Relaxed structures: Pb2SnSe3

Hydrostatic pressure was applied to Pb2SnSe3. The atoms and the lattice relaxed at each pressure.

Pb2SnSe3 (I4/mmm), relaxed in PBEsol (VASP):
{"group": "I4/mmm", "cell": {"a": 4.279, "c": 18.155}, "sites": [["Pb", "4e", 0, 0, 0.1669], ["Se", "2a", 0, 0, 0], ["Se", "4e", 0, 0, 0.3365], ["Sn", "2b", 0, 0, 0.5]]}

Pb2SnSe3 (I4/mmm), relaxed in PBE (GPAW):
{"group": "I4/mmm", "cell": {"a": 4.354, "c": 18.47}, "sites": [["Pb", "4e", 0, 0, 0.1664], ["Se", "2a", 0, 0, 0], ["Se", "4e", 0, 0, 0.3363], ["Sn", "2b", 0, 0, 0.5]]}

Pb2SnSe3 (I4/mmm), relaxed in rSCAN (VASP):
{"group": "I4/mmm", "cell": {"a": 4.325, "c": 18.344}, "sites": [["Pb", "4e", 0, 0, 0.1664], ["Se", "2a", 0, 0, 0], ["Se", "4e", 0, 0, 0.3361], ["Sn", "2b", 0, 0, 0.5]]}

Pb2SnSe3 (I4/mmm), at 1 GPa, relaxed in PBEsol (VASP):
{"group": "I4/mmm", "cell": {"a": 4.254, "c": 18.047}, "sites": [["Pb", "4e", 0, 0, 0.167], ["Se", "2a", 0, 0, 0], ["Se", "4e", 0, 0, 0.3365], ["Sn", "2b", 0, 0, 0.5]]}

Pb2SnSe3 (I4/mmm), at 1 GPa, relaxed in PBE (GPAW):
{"group": "I4/mmm", "cell": {"a": 4.323, "c": 18.342}, "sites": [["Pb", "4e", 0, 0, 0.1667], ["Se", "2a", 0, 0, 0], ["Se", "4e", 0, 0, 0.3364], ["Sn", "2b", 0, 0, 0.5]]}

Pb2SnSe3 (I4/mmm), at 1 GPa, relaxed in rSCAN (VASP):
{"group": "I4/mmm", "cell": {"a": 4.3, "c": 18.233}, "sites": [["Pb", "4e", 0, 0, 0.1664], ["Se", "2a", 0, 0, 0], ["Se", "4e", 0, 0, 0.3361], ["Sn", "2b", 0, 0, 0.5]]}

Pb2SnSe3 (I4/mmm), at 2 GPa, relaxed in PBEsol (VASP):
{"group": "I4/mmm", "cell": {"a": 4.23, "c": 17.951}, "sites": [["Pb", "4e", 0, 0, 0.1671], ["Se", "2a", 0, 0, 0], ["Se", "4e", 0, 0, 0.3366], ["Sn", "2b", 0, 0, 0.5]]}

Pb2SnSe3 (I4/mmm), at 2 GPa, relaxed in PBE (GPAW):
{"group": "I4/mmm", "cell": {"a": 4.296, "c": 18.228}, "sites": [["Pb", "4e", 0, 0, 0.1669], ["Se", "2a", 0, 0, 0], ["Se", "4e", 0, 0, 0.3364], ["Sn", "2b", 0, 0, 0.5]]}

Pb2SnSe3 (I4/mmm), at 2 GPa, relaxed in rSCAN (VASP):
{"group": "I4/mmm", "cell": {"a": 4.275, "c": 18.129}, "sites": [["Pb", "4e", 0, 0, 0.1666], ["Se", "2a", 0, 0, 0], ["Se", "4e", 0, 0, 0.3362], ["Sn", "2b", 0, 0, 0.5]]}

Pb2SnSe3 (I4/mmm), at 4 GPa, relaxed in PBEsol (VASP):
{"group": "I4/mmm", "cell": {"a": 4.188, "c": 17.774}, "sites": [["Pb", "4e", 0, 0, 0.1674], ["Se", "2a", 0, 0, 0], ["Se", "4e", 0, 0, 0.3368], ["Sn", "2b", 0, 0, 0.5]]}

Pb2SnSe3 (I4/mmm), at 4 GPa, relaxed in PBE (GPAW):
{"group": "I4/mmm", "cell": {"a": 4.249, "c": 18.027}, "sites": [["Pb", "4e", 0, 0, 0.1671], ["Se", "2a", 0, 0, 0], ["Se", "4e", 0, 0, 0.3366], ["Sn", "2b", 0, 0, 0.5]]}

Pb2SnSe3 (I4/mmm), at 4 GPa, relaxed in rSCAN (VASP):
{"group": "I4/mmm", "cell": {"a": 4.229, "c": 17.941}, "sites": [["Pb", "4e", 0, 0, 0.1671], ["Se", "2a", 0, 0, 0], ["Se", "4e", 0, 0, 0.3366], ["Sn", "2b", 0, 0, 0.5]]}
